Relaxed structures: W3MoO12

A uniaxial stress strained W3MoO12 along [001]. Positive strain is tensile. Indices refer to the conventional cell of the ordered crystal (Pmm2). On the tetragonal axes of the simpler crystal in which Mo and W aren't told apart, [001] is of the type <001>. The atoms and the rest of the lattice relaxed, so that the only stress is the imposed one.

W3MoO12 (Pmm2), -3% uniaxial strain along [001], relaxed in PBEsol (VASP):
{"group": "Pmm2", "cell": {"a": 5.349, "b": 10.703, "c": 3.819}, "sites": [["Mo", "1d", 0.5, 0.5, 0.9391], ["O", "1c", 0.5, 0, 0.4886], ["O", "1d", 0.5, 0.5, 0.4872], ["O", "2g", 0, 0.2512, 0.5146], ["O", "4i", 0.2499, 0.1254, 0.0015], ["O", "4i", 0.2511, 0.3759, 0], ["W", "1c", 0.5, 0, 0.9562], ["W", "2g", 0, 0.251, 0.0469]]}

W3MoO12 (Pmm2), -1.5% uniaxial strain along [001], relaxed in PBEsol (VASP):
{"group": "Pmm2", "cell": {"a": 5.334, "b": 10.673, "c": 3.878}, "sites": [["Mo", "1d", 0.5, 0.5, 0.9331], ["O", "1c", 0.5, 0, 0.4884], ["O", "1d", 0.5, 0.5, 0.489], ["O", "2g", 0, 0.2511, 0.514], ["O", "4i", 0.2499, 0.1254, 0.0011], ["O", "4i", 0.2511, 0.3759, 0.9997], ["W", "1c", 0.5, 0, 0.9466], ["W", "2g", 0, 0.251, 0.0557]]}

W3MoO12 (Pmm2), +1.5% uniaxial strain along [001], relaxed in PBEsol (VASP):
{"group": "Pmm2", "cell": {"a": 5.307, "b": 10.619, "c": 3.996}, "sites": [["Mo", "1d", 0.5, 0.5, 0.924], ["O", "1c", 0.5, 0, 0.492], ["O", "1d", 0.5, 0.5, 0.4947], ["O", "2g", 0, 0.2511, 0.5095], ["O", "4i", 0.2499, 0.1254, 0.0007], ["O", "4i", 0.251, 0.3758, 0.9995], ["W", "1c", 0.5, 0, 0.9331], ["W", "2g", 0, 0.2509, 0.0683]]}

W3MoO12 (Pmm2), +3% uniaxial strain along [001], relaxed in PBEsol (VASP):
{"group": "Pmm2", "cell": {"a": 5.295, "b": 10.595, "c": 4.055}, "sites": [["Mo", "1d", 0.5, 0.5, 0.9205], ["O", "1c", 0.5, 0, 0.4949], ["O", "1d", 0.5, 0.5, 0.4984], ["O", "2g", 0, 0.2511, 0.5063], ["O", "4i", 0.2499, 0.1253, 0.0005], ["O", "4i", 0.251, 0.3758, 0.9994], ["W", "1c", 0.5, 0, 0.9281], ["W", "2g", 0, 0.2509, 0.073]]}

W3MoO12 (Pmm2), +3% uniaxial strain along [001], other dimensions held, relaxed in PBEsol (VASP):
{"group": "Pmm2", "cell": {"a": 5.319, "b": 10.641, "c": 4.055}, "sites": [["Mo", "1d", 0.5, 0.5, 0.9232], ["O", "1c", 0.5, 0, 0.4971], ["O", "1d", 0.5, 0.5, 0.501], ["O", "2g", 0, 0.251, 0.5039], ["O", "4i", 0.2499, 0.1253, 0.0004], ["O", "4i", 0.2509, 0.3757, 0.9995], ["W", "1c", 0.5, 0, 0.9306], ["W", "2g", 0, 0.2508, 0.0704]]}
